Crystal record: KRbLa2O4 (P-6m2)

This crystal was built from CsRbLa2O4 (P-6m2) by replacing Cs by K.

How was it computed?
Structure relaxed by PBEsol in the program VASP. Also run on that structure: G0W0@r2SCAN (VASP). Relaxed separately: the machine-learned potential MACE-MPA-0.

Computing times, on virtual CPUs of a shared Intel Xeon server
Method | k-points | One run
PBEsol (VASP) | 8×8×2 | 96 s on 1 CPU
r2SCAN (VASP) | 8×8×2 | 4.1 min on 1 CPU
DSH (VASP) | 4×4×1 | 5.5 min on 1 CPU
HSE06 (VASP) | 4×4×1 | 5.2 min on 1 CPU
G0W0@r2SCAN (VASP) | 6×6×2 | 14 min on 16 CPUs
evGW@r2SCAN (VASP) | 3×3×1 | 4.3 min on 6 CPUs
MACE-MPA-0 | n/a | under 1 s on 1 CPU
One run is the wall time to compute the 8-atom cell from scratch, at fixed geometry with those k-points, plus any analysis of its bands, orbitals and charges, which differs between methods. One run of DSH (VASP) leaves out the run for its permittivity.

The G0W0@r2SCAN gap is rough, as its basis and k-mesh aren't fully converged.

What does the calculation predict?
Property | PBEsol | G0W0@r2SCAN | MACE-MPA-0
Band gap (eV) | 3.62 | 5.11 | n/a
Formation energy (eV/atom) | −2.704 | n/a | −2.770
Volume per atom (Å³) | 18.76 | n/a | 19.69
Bulk modulus (GPa) | 71 | n/a | 63
Harmonic-mean hole mass (m_e) | 1.64 | n/a | n/a

In PBEsol the gap is indirect; the valence edge is mainly O p; the conduction edge is mainly La d. evGW@r2SCAN tends to overestimate gaps. The self-consistent evGW@r2SCAN in the program VASP gives a band gap of 5.93 eV. The hybrid DSH in the program VASP disagrees on the band gap, giving 6.53 eV. LDA in the program GPAW has no result, as it didn't converge within the allowed steps. OFR2 in the program VASP has no result, as it failed a test of convergence.

What is known of its stability?
At 0 K, PBEsol finds no imaginary vibration at the zone centre.

Where are the atoms?
The crystal is hexagonal (P-6m2). Its primitive cell in fractional coordinates:
a, b, c = 3.693, 3.693, 12.708 Å; α, β, γ = 90°, 90°, 120°
O 0 0 0.3379
O 0 0 0.6621
O 0.3333 0.6667 0.1514
O 0.3333 0.6667 0.8486
Rb 0.3333 0.6667 0.5
K 0 0 0
La 0.6667 0.3333 0.2446
La 0.6667 0.3333 0.7554